Relaxed structures: Hf4Se5Te3

Sheets with different numbers of (100) layers were taken from layered Hf4Se5Te3, stacked as in the bulk. Indices refer to the conventional cell of the ordered crystal (Pm). On the hexagonal axes of the simpler crystal in which Se and Te aren't told apart, (100) is of the type {0001}. Each sheet stands free in vacuum, and its atoms and in-plane lattice relaxed.

Hf4Se5Te3 (Pm), relaxed in r2SCAN+D3(BJ):
{"group": "Pm", "cell": {"a": 6.531, "b": 7.673, "c": 6.63, "beta": 91.79}, "sites": [["Hf", "1a", 0.0041, 0, 0.9956], ["Hf", "1b", 0.0029, 0.5, 0.0004], ["Hf", "2c", 0.0058, 0.2461, 0.5024], ["Se", "1a", 0.2394, 0, 0.6732], ["Se", "2c", 0.2331, 0.2477, 0.1743], ["Se", "2c", 0.7716, 0.2511, 0.8262], ["Te", "1a", 0.7231, 0, 0.3227], ["Te", "1b", 0.282, 0.5, 0.6748], ["Te", "1b", 0.7277, 0.5, 0.3273]]}

Hf4Se5Te3 (Pm), relaxed in rVV10:
{"group": "Pm", "cell": {"a": 6.521, "b": 7.744, "c": 6.701, "beta": 91.79}, "sites": [["Hf", "1a", 0.0045, 0, 0.9958], ["Hf", "1b", 0.0019, 0.5, 0.9998], ["Hf", "2c", 0.0063, 0.2459, 0.5025], ["Se", "1a", 0.2458, 0, 0.6737], ["Se", "2c", 0.2384, 0.248, 0.1745], ["Se", "2c", 0.7657, 0.2507, 0.8259], ["Te", "1a", 0.7175, 0, 0.3226], ["Te", "1b", 0.2872, 0.5, 0.6756], ["Te", "1b", 0.7224, 0.5, 0.3268]]}

A sheet of Hf4Se5Te3 (Pm), 1 layer, relaxed in r2SCAN+D3(BJ):
12
Lattice="6.6479 0 0 0 7.6912 0 0 0 16.7128" pbc="T T F"
Te 4.418 3.846 6.516
Se 4.423 0 6.83
Se 1.118 1.9 6.851
Se 1.118 5.791 6.851
Hf 3.336 1.896 8.337
Hf 0.007 3.846 8.339
Hf 3.336 5.795 8.337
Hf 6.616 0 8.35
Se 5.54 1.944 9.85
Se 5.54 5.747 9.85
Te 2.197 0 10.188
Te 2.238 3.846 10.16

A sheet of Hf4Se5Te3 (Pm), 1 layer, relaxed in rVV10:
12
Lattice="6.7073 0 0 0 7.7478 0 0 0 16.7128" pbc="T T F"
Te 4.46 3.874 6.485
Se 4.465 0 6.795
Se 1.129 1.916 6.819
Se 1.129 5.832 6.819
Hf 6.677 0 8.348
Hf 3.368 1.91 8.333
Hf 0.007 3.874 8.343
Hf 3.368 5.838 8.333
Se 5.587 1.957 9.884
Se 5.587 5.791 9.884
Te 2.214 0 10.22
Te 2.255 3.874 10.195

A sheet of Hf4Se5Te3 (Pm), 2 layers, relaxed in r2SCAN+D3(BJ):
24
Lattice="6.6394 0 0 0 7.6826 0 0 0 23.23" pbc="T T F"
Te 4.424 3.841 6.503
Se 4.436 0 6.817
Se 1.129 1.896 6.841
Se 1.129 5.786 6.841
Hf 6.623 0 8.341
Hf 3.349 1.892 8.331
Hf 0.015 3.841 8.321
Hf 3.349 5.79 8.331
Se 5.548 1.939 9.849
Se 5.548 5.744 9.849
Te 2.236 3.841 10.136
Te 2.214 0 10.174
Te 4.612 3.841 13.061
Se 4.604 0 13.339
Se 1.298 1.905 13.377
Se 1.298 5.778 13.377
Hf 0.155 0 14.87
Hf 3.518 1.892 14.857
Hf 0.195 3.841 14.888
Hf 3.518 5.791 14.857
Se 5.717 1.932 16.381
Se 5.717 5.751 16.381
Te 2.38 0 16.71
Te 2.428 3.841 16.691

A sheet of Hf4Se5Te3 (Pm), 2 layers, relaxed in rVV10:
24
Lattice="6.7036 0 0 0 7.7442 0 0 0 23.23" pbc="T T F"
Te 4.469 3.872 6.474
Se 4.484 0 6.786
Se 1.143 1.913 6.813
Se 1.143 5.831 6.813
Hf 6.692 0 8.343
Hf 3.385 1.908 8.333
Hf 0.015 3.872 8.324
Hf 3.385 5.837 8.333
Se 5.602 1.953 9.889
Se 5.602 5.791 9.889
Te 2.237 0 10.212
Te 2.254 3.872 10.172
Te 4.661 3.872 13.027
Se 4.647 0 13.296
Se 1.309 1.923 13.341
Se 1.309 5.821 13.341
Hf 3.55 1.907 14.848
Hf 3.55 5.838 14.848
Hf 0.155 0 14.864
Hf 0.193 3.872 14.895
Se 5.768 1.944 16.412
Se 5.768 5.8 16.412
Te 2.398 0 16.739
Te 2.449 3.872 16.723
